Relaxed structures: Mg2TiSiO6

In Mg2TiSiO6, one Si atom in 4 was replaced by In or Bi. All runs used one cell of 40 atoms, in which the atoms and the lattice relaxed.

In substituting for Si in Mg2TiSiO6 (R3), 1 in 4, spin-polarized, relaxed in PBEsol (VASP):
{"group": "R3", "cell": {"a": 9.977, "c": 13.778}, "sites": [["In", "3a", 0, 0, 0.8569], ["Mg", "3a", 0, 0, 0.3557], ["Mg", "3a", 0, 0, 0.64], ["Mg", "9b", 0.0015, 0.5003, 0.3581], ["Mg", "9b", 0.1707, 0.3422, 0.9744], ["O", "9b", 0.0198, 0.6685, 0.2409], ["O", "9b", 0.0247, 0.3371, 0.0949], ["O", "9b", 0.0248, 0.84, 0.0918], ["O", "9b", 0.0274, 0.1687, 0.2453], ["O", "9b", 0.1551, 0.4798, 0.2423], ["O", "9b", 0.1609, 0.4673, 0.5861], ["O", "9b", 0.166, 0.6888, 0.0918], ["O", "9b", 0.1682, 0.149, 0.7471], ["Si", "9b", 0.0012, 0.5014, 0.8465], ["Ti", "3a", 0, 0, 0.1487], ["Ti", "9b", 0.0061, 0.503, 0.1471]]}

Bi substituting for Si in Mg2TiSiO6 (R3), 1 in 4, spin-polarized, relaxed in PBEsol (VASP):
{"group": "R3", "cell": {"a": 10.041, "c": 13.764}, "sites": [["Bi", "3a", 0, 0, 0.8624], ["Mg", "3a", 0, 0, 0.3547], ["Mg", "3a", 0, 0, 0.6371], ["Mg", "9b", 0.0048, 0.5022, 0.3595], ["Mg", "9b", 0.1728, 0.8266, 0.9747], ["O", "9b", 0.019, 0.6672, 0.2402], ["O", "9b", 0.0237, 0.8397, 0.0909], ["O", "9b", 0.0256, 0.3361, 0.095], ["O", "9b", 0.0291, 0.1686, 0.2451], ["O", "9b", 0.1523, 0.4595, 0.5867], ["O", "9b", 0.1585, 0.4811, 0.2413], ["O", "9b", 0.1662, 0.689, 0.0901], ["O", "9b", 0.1711, 0.1465, 0.7479], ["Si", "9b", 0.0013, 0.5024, 0.847], ["Ti", "3a", 0, 0, 0.148], ["Ti", "9b", 0.0145, 0.5048, 0.1474]]}

Bi substituting for Si in Mg2TiSiO6 (R3), 1 in 4, spin-polarized, relaxed in r2SCAN (VASP):
{"group": "R3", "cell": {"a": 10.034, "c": 13.764}, "sites": [["Bi", "3a", 0, 0, 0.8622], ["Mg", "3a", 0, 0, 0.354], ["Mg", "3a", 0, 0, 0.6377], ["Mg", "9b", 0.0043, 0.5017, 0.3596], ["Mg", "9b", 0.173, 0.8269, 0.9755], ["O", "9b", 0.0192, 0.6685, 0.2398], ["O", "9b", 0.0237, 0.8392, 0.0905], ["O", "9b", 0.0257, 0.3358, 0.095], ["O", "9b", 0.0287, 0.1692, 0.2447], ["O", "9b", 0.1516, 0.4592, 0.5872], ["O", "9b", 0.1596, 0.4813, 0.2411], ["O", "9b", 0.1669, 0.6891, 0.0895], ["O", "9b", 0.1704, 0.1475, 0.7482], ["Si", "9b", 0.0014, 0.5022, 0.8471], ["Ti", "3a", 0, 0, 0.1479], ["Ti", "9b", 0.015, 0.5053, 0.1479]]}
